Relaxed structures: B2AsSb

In B2AsSb, every B atom was replaced by Al, Ga or In. Each began in the structure of B2AsSb, and the atoms and the lattice relaxed within its symmetry.

B2AsSb (R3m), relaxed in SG4 (VASP):
{"group": "R3m", "cell": {"a": 3.534, "c": 17.353}, "sites": [["As", "3a", 0, 0, 0.0011], ["B", "3a", 0, 0, 0.1191], ["B", "3a", 0, 0, 0.6303], ["Sb", "3a", 0, 0, 0.4995]]}

Al2AsSb (R3m), relaxed in SG4 (VASP):
{"group": "R3m", "cell": {"a": 4.176, "c": 20.522}, "sites": [["Al", "3a", 0, 0, 0.3695], ["Al", "3a", 0, 0, 0.8808], ["As", "3a", 0, 0, 0.0007], ["Sb", "3a", 0, 0, 0.499]]}

Ga2AsSb (R3m), relaxed in SG4 (VASP):
{"group": "R3m", "cell": {"a": 4.161, "c": 20.412}, "sites": [["As", "3a", 0, 0, 0.9999], ["Ga", "3a", 0, 0, 0.1198], ["Ga", "3a", 0, 0, 0.6299], ["Sb", "3a", 0, 0, 0.5004]]}

In2AsSb (R3m), relaxed in SG4 (VASP):
{"group": "R3m", "cell": {"a": 4.453, "c": 21.856}, "sites": [["As", "3a", 0, 0, 0.9995], ["In", "3a", 0, 0, 0.1199], ["In", "3a", 0, 0, 0.6298], ["Sb", "3a", 0, 0, 0.5008]]}
